SrAuP (Cmc21)

The starting structure is a calculated one from the Alexandria database (agm003133143).

Method
Structure relaxed by PBEsol in our DFT code. Also run on that structure: the hybrid HSE06 (VASP). Relaxed separately: the machine-learned potential SevenNet-l3i5 and r2SCAN (VASP).

Computing times, on virtual CPUs of a shared AMD EPYC server
Method | k-points | One run
PBEsol (our DFT code) | 5×5×4 | 22 s on 1 CPU
r2SCAN (VASP) | 5×5×4 | not given
MS1 (VASP) | 5×5×4 | not given
HSE06 (VASP) | 3×3×2 | not given
HSE12s (our DFT code) | 3×3×3 | 41 s on 1 CPU
SevenNet-l3i5 | n/a | under 1 s on 1 CPU
One run is the wall time to compute the 6-atom cell from scratch, at fixed geometry with those k-points, plus any analysis of its bands, orbitals and charges, which differs between methods. Semilocal runs correct the energies, forces and stresses of HSE12s (our DFT code) for a coarse k-mesh, and a single run's time leaves them out.

The relaxed crystal lies within 0.1 Å of the higher symmetry Cmcm. In a test of crystals so near a higher symmetry, about one in twenty had stopped over 1 meV per atom short of its minimum. The formation energy's elemental references include orthorhombic P.

Structure
The crystal is orthorhombic (Cmc21). Its primitive cell in extended XYZ format, in Å:
6
Lattice="2.9884 -3.8326 0 2.9884 3.8326 0 0 0 6.2499" pbc="T T T"
P 2.988 -1.805 0.284
P 2.988 1.805 3.409
Sr 2.988 -2.72 3.369
Sr 2.988 2.72 0.244
Au 2.988 -0.015 4.954
Au 2.988 0.015 1.829

Properties
Property | PBEsol | HSE06 | SevenNet-l3i5 | r2SCAN
Band gap (eV) | 0.06 | 0.63 | n/a | 0.34
Formation energy (eV/atom) | −0.826 | n/a | −0.828 | −0.960
Volume per atom (Å³) | 23.86 | n/a | 24.94 | 25.00
Bulk modulus (GPa) | 46 | n/a | 36 | 45
Harmonic-mean electron mass (m_e) | n/a | n/a | n/a | 0.316
Harmonic-mean hole mass (m_e) | n/a | n/a | n/a | 0.15
Shear modulus (GPa) | 23 | n/a | 18 | 23
Debye temperature from elasticity (K) | 204 | n/a | 183 | 204
Highest TO phonon at Γ (cm⁻¹) | 315 | n/a | 295 | 312

Stability
At 0 K, PBEsol finds no imaginary vibration at the zone centre.